Relaxed structures: Y4SiSbTe2

The amount of P in Y4SiSbTe2 was varied, by putting it in place of one Te atom (site 2 of 2) in cells of 48, 32 and 16 atoms. In each cell the atoms and the lattice relaxed.

Y4SiSbTe2 (P2/m), relaxed in PBEsol (our DFT code):
{"group": "P2/m", "cell": {"a": 7.389, "b": 4.24, "c": 7.418, "beta": 109.22}, "sites": [["Sb", "1e", 0.5, 0.5, 0], ["Si", "1a", 0, 0, 0], ["Te", "1f", 0, 0.5, 0.5], ["Te", "1g", 0.5, 0, 0.5], ["Y", "2m", 0.242, 0, 0.7689], ["Y", "2n", 0.2298, 0.5, 0.2251]]}

Y4SiSbTe2 (P2/m), relaxed in r2SCAN+D3(BJ) (our DFT code):
{"group": "P2/m", "cell": {"a": 7.451, "b": 4.278, "c": 7.491, "beta": 109.2}, "sites": [["Sb", "1e", 0.5, 0.5, 0], ["Si", "1a", 0, 0, 0], ["Te", "1f", 0, 0.5, 0.5], ["Te", "1g", 0.5, 0, 0.5], ["Y", "2m", 0.2421, 0, 0.7706], ["Y", "2n", 0.2289, 0.5, 0.2235]]}

Y4SiSbTe2 (P2/m), relaxed in HSE06 (our DFT code):
{"group": "P2/m", "cell": {"a": 7.468, "b": 4.286, "c": 7.506, "beta": 109.22}, "sites": [["Sb", "1e", 0.5, 0.5, 0], ["Si", "1a", 0, 0, 0], ["Te", "1f", 0, 0.5, 0.5], ["Te", "1g", 0.5, 0, 0.5], ["Y", "2m", 0.242, 0, 0.771], ["Y", "2n", 0.2286, 0.5, 0.2229]]}

Y4SiSbTe2 (P2/m), relaxed in vdW-DF-cx (SIESTA):
{"group": "P2/m", "cell": {"a": 7.408, "b": 4.253, "c": 7.443, "beta": 109.2}, "sites": [["Sb", "1e", 0.5, 0.5, 0], ["Si", "1a", 0, 0, 0], ["Te", "1f", 0, 0.5, 0.5], ["Te", "1g", 0.5, 0, 0.5], ["Y", "2m", 0.2421, 0, 0.7694], ["Y", "2n", 0.2294, 0.5, 0.2245]]}

P substituting for Te (site 2 of 2) in Y4SiSbTe2 (P2/m), 8.33% P, relaxed in r2SCAN (our DFT code):
{"group": "P-1", "cell": {"a": 11.379, "b": 11.406, "c": 12.215, "alpha": 75.03, "beta": 74.74, "gamma": 64.82}, "sites": [["P", "1e", 0.5, 0.5, 0], ["Sb", "2i", 0.0832, 0.583, 0.5834], ["Sb", "2i", 0.2494, 0.7492, 0.7505], ["Sb", "2i", 0.4165, 0.9162, 0.9173], ["Si", "1a", 0, 0, 0], ["Si", "1h", 0.5, 0.5, 0.5], ["Si", "2i", 0.1697, 0.1701, 0.164], ["Si", "2i", 0.3341, 0.3349, 0.331], ["Te", "1b", 0, 0, 0.5], ["Te", "2i", 0.0828, 0.5839, 0.0832], ["Te", "2i", 0.1664, 0.1657, 0.666], ["Te", "2i", 0.25, 0.7513, 0.2505], ["Te", "2i", 0.3329, 0.3324, 0.8321], ["Te", "2i", 0.417, 0.9171, 0.4169], ["Y", "2i", 0.0066, 0.013, 0.2311], ["Y", "2i", 0.0698, 0.5996, 0.8296], ["Y", "2i", 0.0959, 0.5676, 0.337], ["Y", "2i", 0.1607, 0.1546, 0.9324], ["Y", "2i", 0.173, 0.1787, 0.3978], ["Y", "2i", 0.2552, 0.7485, 0.9963], ["Y", "2i", 0.2639, 0.7317, 0.5049], ["Y", "2i", 0.3399, 0.3452, 0.5647], ["Y", "2i", 0.3402, 0.3356, 0.0908], ["Y", "2i", 0.4043, 0.935, 0.162], ["Y", "2i", 0.4287, 0.8987, 0.6724], ["Y", "2i", 0.496, 0.4913, 0.2489]]}

P substituting for Te (site 2 of 2) in Y4SiSbTe2 (P2/m), 8.33% P, relaxed in PBEsol (our DFT code):
{"group": "P-1", "cell": {"a": 11.211, "b": 11.233, "c": 12.035, "alpha": 75.0, "beta": 74.8, "gamma": 64.83}, "sites": [["P", "1e", 0.5, 0.5, 0], ["Sb", "2i", 0.0831, 0.5829, 0.5833], ["Sb", "2i", 0.2492, 0.7493, 0.7504], ["Sb", "2i", 0.4165, 0.9163, 0.9173], ["Si", "1a", 0, 0, 0], ["Si", "1h", 0.5, 0.5, 0.5], ["Si", "2i", 0.1705, 0.1706, 0.1637], ["Si", "2i", 0.3341, 0.3348, 0.331], ["Te", "1b", 0, 0, 0.5], ["Te", "2i", 0.0827, 0.584, 0.0832], ["Te", "2i", 0.166, 0.1654, 0.6661], ["Te", "2i", 0.25, 0.7513, 0.2505], ["Te", "2i", 0.3327, 0.3324, 0.8318], ["Te", "2i", 0.417, 0.9171, 0.4169], ["Y", "2i", 0.0073, 0.0125, 0.2323], ["Y", "2i", 0.0706, 0.5979, 0.8304], ["Y", "2i", 0.0952, 0.569, 0.3361], ["Y", "2i", 0.1611, 0.1559, 0.9311], ["Y", "2i", 0.173, 0.1777, 0.3992], ["Y", "2i", 0.2551, 0.7479, 0.9971], ["Y", "2i", 0.2627, 0.7337, 0.504], ["Y", "2i", 0.3393, 0.3437, 0.5658], ["Y", "2i", 0.34, 0.3364, 0.0897], ["Y", "2i", 0.4055, 0.9329, 0.1628], ["Y", "2i", 0.4279, 0.9002, 0.6716], ["Y", "2i", 0.4961, 0.4923, 0.2487]]}

P substituting for Te (site 2 of 2) in Y4SiSbTe2 (P2/m), 8.33% P, relaxed in HSE06 (our DFT code):
{"group": "P-1", "cell": {"a": 11.339, "b": 11.362, "c": 12.171, "alpha": 74.99, "beta": 74.75, "gamma": 64.82}, "sites": [["P", "1e", 0.5, 0.5, 0], ["Sb", "2i", 0.0831, 0.5829, 0.5834], ["Sb", "2i", 0.2493, 0.7493, 0.7504], ["Sb", "2i", 0.4165, 0.9163, 0.9173], ["Si", "1a", 0, 0, 0], ["Si", "1h", 0.5, 0.5, 0.5], ["Si", "2i", 0.17, 0.1704, 0.1638], ["Si", "2i", 0.3341, 0.3349, 0.3311], ["Te", "1b", 0, 0, 0.5], ["Te", "2i", 0.0827, 0.584, 0.0833], ["Te", "2i", 0.1663, 0.1656, 0.666], ["Te", "2i", 0.2499, 0.7514, 0.2506], ["Te", "2i", 0.3328, 0.3323, 0.8319], ["Te", "2i", 0.417, 0.9171, 0.4169], ["Y", "2i", 0.007, 0.0132, 0.2309], ["Y", "2i", 0.0699, 0.5994, 0.8297], ["Y", "2i", 0.0957, 0.5678, 0.3369], ["Y", "2i", 0.1607, 0.1547, 0.9323], ["Y", "2i", 0.1731, 0.1787, 0.3978], ["Y", "2i", 0.255, 0.7487, 0.9964], ["Y", "2i", 0.2638, 0.7319, 0.5048], ["Y", "2i", 0.3398, 0.3451, 0.5646], ["Y", "2i", 0.3403, 0.3357, 0.0907], ["Y", "2i", 0.4045, 0.9347, 0.162], ["Y", "2i", 0.4285, 0.8989, 0.6724], ["Y", "2i", 0.496, 0.4914, 0.2491]]}

P substituting for Te (site 2 of 2) in Y4SiSbTe2 (P2/m), 12.5% P, relaxed in r2SCAN (our DFT code):
{"group": "C2/m", "cell": {"a": 14.914, "b": 17.169, "c": 8.648, "beta": 125.2}, "sites": [["P", "2c", 0, 0, 0.5], ["Sb", "8j", 0.25, 0.1251, 0.9994], ["Si", "2a", 0, 0, 0], ["Si", "2b", 0, 0.5, 0], ["Si", "4g", 0, 0.2458, 0], ["Te", "2d", 0, 0.5, 0.5], ["Te", "4h", 0, 0.2504, 0.5], ["Te", "8j", 0.2496, 0.3748, 0.4998], ["Y", "4i", 0.2355, 0, 0.2285], ["Y", "4i", 0.2467, 0, 0.7523], ["Y", "8j", 0.0024, 0.1169, 0.7586], ["Y", "8j", 0.0029, 0.3742, 0.7807], ["Y", "8j", 0.2344, 0.2492, 0.2279]]}

P substituting for Te (site 2 of 2) in Y4SiSbTe2 (P2/m), 12.5% P, relaxed in PBEsol (our DFT code):
{"group": "C2/m", "cell": {"a": 14.703, "b": 16.915, "c": 8.519, "beta": 125.28}, "sites": [["P", "2c", 0, 0, 0.5], ["Sb", "8j", 0.2499, 0.3748, 0.0004], ["Si", "2a", 0, 0, 0], ["Si", "2b", 0, 0.5, 0], ["Si", "4g", 0, 0.2449, 0], ["Te", "2d", 0, 0.5, 0.5], ["Te", "4h", 0, 0.2502, 0.5], ["Te", "8j", 0.2495, 0.3748, 0.4997], ["Y", "4i", 0.2367, 0, 0.2309], ["Y", "4i", 0.2467, 0, 0.7512], ["Y", "8j", 0.0019, 0.1168, 0.7565], ["Y", "8j", 0.0024, 0.3737, 0.7787], ["Y", "8j", 0.236, 0.2493, 0.2308]]}

P substituting for Te (site 2 of 2) in Y4SiSbTe2 (P2/m), 12.5% P, relaxed in HSE06 (our DFT code):
{"group": "C2/m", "cell": {"a": 14.864, "b": 17.109, "c": 8.614, "beta": 125.23}, "sites": [["P", "2c", 0, 0, 0.5], ["Sb", "8j", 0.25, 0.3748, 0.0004], ["Si", "2a", 0, 0, 0], ["Si", "2b", 0, 0.5, 0], ["Si", "4g", 0, 0.2454, 0], ["Te", "2d", 0, 0.5, 0.5], ["Te", "4h", 0, 0.2505, 0.5], ["Te", "8j", 0.2495, 0.3748, 0.4998], ["Y", "4i", 0.2357, 0, 0.2288], ["Y", "4i", 0.247, 0, 0.7525], ["Y", "8j", 0.0024, 0.1168, 0.7584], ["Y", "8j", 0.0029, 0.3741, 0.7811], ["Y", "8j", 0.2345, 0.2493, 0.2282]]}

P substituting for Te (site 2 of 2) in Y4SiSbTe2 (P2/m), 25% P, relaxed in r2SCAN (our DFT code):
16
Lattice="0 -8.5673 0 7.4103 -4.2837 -0.0153 -2.4583 4.2837 7.0141" pbc="T T T"
Sb 3.705 -6.426 -0.008
Si 0 -4.284 0
Sb 3.705 -2.142 -0.008
Si 0 0 0
Y 5.05 -4.284 1.599
Y 4.925 -8.567 1.695
Y 1.211 -6.518 1.662
Y 1.211 -2.049 1.662
Te 2.476 -4.284 3.499
Te -1.229 -2.142 3.507
P 2.476 0 3.499
Te -1.229 2.142 3.507
Y 3.741 -6.518 5.337
Y 3.741 -2.049 5.337
Y 0.027 0 5.304
Y -0.098 -4.284 5.4

P substituting for Te (site 2 of 2) in Y4SiSbTe2 (P2/m), 25% P, relaxed in PBEsol (our DFT code):
16
Lattice="0 -8.4413 0 7.3044 -4.2207 -0.0139 -2.4221 4.2207 6.9065" pbc="T T T"
Sb 3.652 -6.331 -0.007
Si 0 -4.221 0
Sb 3.652 -2.11 -0.007
Si 0 0 0
Y 4.972 -4.221 1.591
Y 4.844 -8.441 1.69
Y 1.198 -6.424 1.652
Y 1.198 -2.017 1.652
Te 2.441 -4.221 3.446
P 2.441 0 3.446
Te -1.211 -2.11 3.453
Te -1.211 2.11 3.453
Y 3.684 -6.424 5.241
Y 3.684 -2.017 5.241
Y 0.039 0 5.203
Y -0.09 -4.221 5.301

P substituting for Te (site 2 of 2) in Y4SiSbTe2 (P2/m), 25% P, relaxed in r2SCAN+D3(BJ) (our DFT code):
16
Lattice="0 -8.5204 0 7.3701 -4.2602 -0.014 -2.4438 4.2602 6.9741" pbc="T T T"
Sb 3.685 -6.39 -0.007
Si 0 -4.26 0
Sb 3.685 -2.13 -0.007
Si 0 0 0
Y 5.021 -4.26 1.595
Y 4.897 -8.52 1.69
Y 1.205 -6.482 1.655
Y 1.205 -2.038 1.655
Te 2.463 -4.26 3.48
Te -1.222 -2.13 3.487
P 2.463 0 3.48
Te -1.222 2.13 3.487
Y 3.721 -6.482 5.305
Y 3.721 -2.038 5.305
Y 0.029 0 5.27
Y -0.094 -4.26 5.365

P substituting for Te (site 2 of 2) in Y4SiSbTe2 (P2/m), 25% P, relaxed in HSE06 (our DFT code):
16
Lattice="0 -8.5393 0 7.3876 -4.2697 -0.0149 -2.4505 4.2697 6.987" pbc="T T T"
Sb 3.694 -6.404 -0.007
Si 0 -4.27 0
Sb 3.694 -2.135 -0.007
Si 0 0 0
Y 5.034 -4.27 1.594
Y 4.912 -8.539 1.689
Y 1.207 -6.496 1.655
Y 1.207 -2.043 1.655
Te 2.469 -4.27 3.486
Te -1.225 -2.135 3.494
P 2.469 0 3.486
Te -1.225 2.135 3.494
Y 3.73 -6.496 5.317
Y 3.73 -2.043 5.317
Y 0.026 0 5.284
Y -0.097 -4.27 5.378

P substituting for Te (site 2 of 2) in Y4SiSbTe2 (P2/m), 25% P, relaxed in vdW-DF-cx (SIESTA):
16
Lattice="0 -8.4676 0 7.3242 -4.2338 -0.0138 -2.4285 4.2338 6.9319" pbc="T T T"
Sb 3.662 -6.351 -0.007
Si 0 -4.234 0
Sb 3.662 -2.117 -0.007
Si 0 0 0
Y 4.986 -4.234 1.595
Y 4.857 -8.468 1.694
Y 1.201 -6.445 1.655
Y 1.201 -2.022 1.655
Te 2.448 -4.234 3.459
Te -1.214 -2.117 3.466
P 2.448 0 3.459
Te -1.214 2.117 3.466
Y 0.039 0 5.224
Y 3.695 -6.445 5.263
Y -0.09 -4.234 5.323
Y 3.695 -2.022 5.263
